Relaxed structures: Ni6InSn

In Ni6InSn, one Ni atom in 18 (site 2 of 2) was replaced by Pd or Au. All runs used one cell of 24 atoms, in which the atoms and the lattice relaxed.

Pd substituting for Ni (site 2 of 2) in Ni6InSn (P-6m2), 1 in 18, relaxed in r2SCAN:
24
Lattice="-2.6504 -4.5907 4.2152 5.286 0.0089 4.2155 -2.6353 4.5822 4.2155" pbc="T T T"
In 0.021 -0.019 0.043
Ni -1.259 -2.341 4.214
In -0.003 0.002 4.215
Ni -2.638 0.081 4.218
Ni -1.389 2.244 4.213
Ni 2.624 0.073 4.251
Ni -1.3 -3.776 6.335
Pd 1.285 -3.802 6.323
Ni -0.03 -1.577 6.311
Sn -2.649 -1.531 6.323
Sn 2.656 -1.486 6.332
Ni -3.867 0.807 6.317
Ni -1.394 0.795 6.314
Ni 1.4 0.82 6.317
Ni 3.9 0.819 6.332
Ni -2.646 2.96 6.329
Sn -0.02 3.025 6.314
Ni 2.653 2.955 6.329
Ni -1.253 -2.329 8.432
In 0.027 -0.009 8.388
Ni -2.656 0.059 8.392
Ni -1.386 2.274 8.395
Ni 1.386 2.261 8.431
Ni 1.256 -2.311 8.469

Pd substituting for Ni (site 2 of 2) in Ni6InSn (P-6m2), 1 in 18, relaxed in PBEsol:
24
Lattice="-2.6418 -4.5757 4.2004 5.2686 0.0089 4.2007 -2.6266 4.5672 4.2007" pbc="T T T"
In 0.021 -0.018 0.043
Ni -1.256 -2.332 4.2
In -0.003 0.002 4.201
Ni -2.629 0.08 4.203
Ni 2.617 0.072 4.234
Ni -1.384 2.238 4.198
Ni -1.295 -3.765 6.313
Pd 1.28 -3.789 6.301
Ni -0.028 -1.572 6.289
Sn -2.641 -1.526 6.301
Sn 2.647 -1.482 6.31
Ni -3.86 0.802 6.295
Ni -1.389 0.792 6.292
Ni 1.393 0.817 6.295
Ni 3.889 0.816 6.31
Ni -2.637 2.953 6.307
Sn -0.019 3.016 6.292
Ni 2.644 2.951 6.307
Ni -1.25 -2.322 8.402
Ni 1.253 -2.305 8.437
In 0.026 -0.009 8.359
Ni -2.646 0.059 8.365
Ni -1.38 2.265 8.368
Ni 1.381 2.253 8.401

Au substituting for Ni (site 2 of 2) in Ni6InSn (P-6m2), 1 in 18, relaxed in r2SCAN:
24
Lattice="-2.669 -4.6228 4.2333 5.2872 0.0299 4.234 -2.6176 4.5938 4.234" pbc="T T T"
Ni -1.261 -2.361 4.233
In 0.002 -0.001 4.234
Ni -2.632 0.077 4.242
Ni -1.382 2.242 4.225
Ni 2.631 0.067 4.27
In -2.579 4.56 4.306
Ni -0.049 -1.561 6.332
Ni -3.887 0.803 6.347
Ni -1.409 0.775 6.34
Ni 1.416 0.838 6.339
Sn -0.033 2.988 6.334
Ni -1.341 -3.799 6.369
Au 1.237 -3.796 6.35
Sn -2.664 -1.543 6.35
Sn 2.684 -1.435 6.367
Ni 3.911 0.864 6.362
Ni -2.635 2.949 6.363
Ni 2.649 2.995 6.354
Ni -2.651 0.031 8.423
In 0.048 -0.016 8.396
Ni -1.359 2.283 8.432
Ni -1.255 -2.35 8.468
Ni 1.266 -2.312 8.512
Ni 1.396 2.277 8.468

Au substituting for Ni (site 2 of 2) in Ni6InSn (P-6m2), 1 in 18, relaxed in PBEsol:
24
Lattice="-2.6596 -4.6066 4.2183 5.2697 0.0292 4.2188 -2.6096 4.5783 4.2188" pbc="T T T"
Ni -1.258 -2.351 4.219
In 0.002 -0.001 4.219
Ni -2.624 0.076 4.227
Ni -1.377 2.235 4.21
Ni 2.623 0.066 4.252
In -2.572 4.546 4.289
Ni -1.334 -3.788 6.346
Au 1.235 -3.784 6.328
Ni -0.046 -1.557 6.309
Sn -2.655 -1.538 6.328
Sn 2.674 -1.432 6.344
Ni -3.878 0.798 6.325
Ni -1.403 0.773 6.317
Ni 1.409 0.834 6.316
Ni 3.899 0.859 6.339
Ni -2.627 2.942 6.34
Sn -0.032 2.979 6.312
Ni 2.64 2.989 6.331
Ni -1.252 -2.341 8.436
Ni -2.641 0.032 8.395
In 0.047 -0.016 8.367
Ni -1.355 2.274 8.404
Ni 1.39 2.269 8.437
Ni 1.262 -2.305 8.479
